Relaxed structures: TiNb3C2N2

In TiNb3C2N2, every Nb atom was replaced by V, Mo or Ru. Each began in the structure of TiNb3C2N2, and the atoms and the lattice relaxed within its symmetry.

TiV3C2N2 (I4/mmm), relaxed in PBEsol:
{"group": "I4/mmm", "cell": {"a": 4.12, "c": 8.296}, "sites": [["C", "4e", 0, 0, 0.2481], ["N", "4c", 0, 0.5, 0], ["Ti", "2b", 0, 0, 0.5], ["V", "2a", 0, 0, 0], ["V", "4d", 0, 0.5, 0.25]]}

TiMo3C2N2 (I4/mmm), unstable to distortion according to a learned potential, relaxed in PBEsol:
{"group": "I4/mmm", "cell": {"a": 4.283, "c": 8.616}, "sites": [["C", "4e", 0, 0, 0.2541], ["Mo", "2a", 0, 0, 0], ["Mo", "4d", 0, 0.5, 0.25], ["N", "4c", 0, 0.5, 0], ["Ti", "2b", 0, 0, 0.5]]}

TiRu3C2N2 (I4/mmm), unstable to distortion according to a learned potential, relaxed in PBEsol:
{"group": "I4/mmm", "cell": {"a": 4.218, "c": 8.652}, "sites": [["C", "4e", 0, 0, 0.2439], ["N", "4c", 0, 0.5, 0], ["Ru", "2a", 0, 0, 0], ["Ru", "4d", 0, 0.5, 0.25], ["Ti", "2b", 0, 0, 0.5]]}

TiV3C2N2 (I4/mmm), held on the lattice of TiNb3C2N2, relaxed in r2SCAN:
{"group": "I4/mmm", "cell": {"a": 4.41, "c": 8.814}, "sites": [["C", "4e", 0, 0, 0.2484], ["N", "4c", 0, 0.5, 0], ["Ti", "2b", 0, 0, 0.5], ["V", "2a", 0, 0, 0], ["V", "4d", 0, 0.5, 0.25]]}

TiV3C2N2 (I4/mmm), held on the lattice of TiNb3C2N2, relaxed in PBEsol:
{"group": "I4/mmm", "cell": {"a": 4.38, "c": 8.75}, "sites": [["C", "4e", 0, 0, 0.248], ["N", "4c", 0, 0.5, 0], ["Ti", "2b", 0, 0, 0.5], ["V", "2a", 0, 0, 0], ["V", "4d", 0, 0.5, 0.25]]}
